Crystal record: SrCaCd2 (Amm2)

SrCaCd2 was derived from SrCaAg2 (Amm2) by replacing Ag by Cd.

Method
r2SCAN: meta-GGA DFT (our DFT code), gave the structure
PBEsol: plane-wave DFT (our DFT code), relaxed for itself

Computing times, on virtual CPUs of a shared AMD EPYC server
Method | k-points | One run
r2SCAN (our DFT code) | 8×9×9 | 88 s on 1 CPU
PBEsol (our DFT code) | 8×9×9 | 54 s on 1 CPU
SCAN (GPAW) | 8×9×9 | not given
HSE06 (our DFT code) | 7×7×7 | 80 s on 4 CPUs
One run is the wall time to compute the 4-atom cell from scratch, at fixed geometry with those k-points, plus any analysis of its bands, orbitals and charges, which differs between methods.

The plasma energy is the unscreened one, from the bands' slopes on the Fermi surface, which was sampled on a fine grid of its own, and not on the k-mesh. It is not the plasmon's energy, which is shifted by transitions between bands. Among metals that have been measured, Drude fits to optical data mostly come within 10% of such values for simple and noble metals. They are up to about 40% lower for transition metals and their compounds, and lower still for strongly correlated ones. The mean over directions is a root mean square. The resistivity is only the part that phonons cause in a perfect, ordered crystal, by the Boltzmann equation with harmonic phonons and no thermal expansion. In tests, half of 74 compounds measured 1.1 to 2 times r2SCAN's value, or 1.2 to 2.1 times PBEsol's, in part from their defects. A quarter measured more, carbides often several times as much, and a few about a third less than was computed. The mean over directions is the inverse of the mean conductivity, and is near a polycrystal's value.

Properties
Method | Formation energy (eV/atom) | Volume per atom (Å³) | Resistivity from phonons at 300 K (mean over directions), in μΩ cm | Drude plasma energy (mean over directions), in eV
r2SCAN | −0.318 | 32.73 | 29.9 | 4.25
PBEsol | −0.288 | 31.30 | 34.3 | 4.09

It has no band gap in r2SCAN. It has none in HSE06 either. Local-orbital LDA in the program SIESTA disagrees on the volume per atom, giving 28.43 Å³.

Stability
At 0 K, r2SCAN finds no imaginary vibration in a supercell of 108 atoms.

Structure
The crystal is orthorhombic (Amm2). Its primitive cell in POSCAR format:
SrCaCd2
1.0
4.9125 0 0
0 2.1746 6.1275
0 -2.1746 6.1275
Ca Sr Cd
1 1 2
Direct
0.5 0.7135 0.7135
0 0.0052 0.0052
0 0.285 0.285
0.5 0.4218 0.4218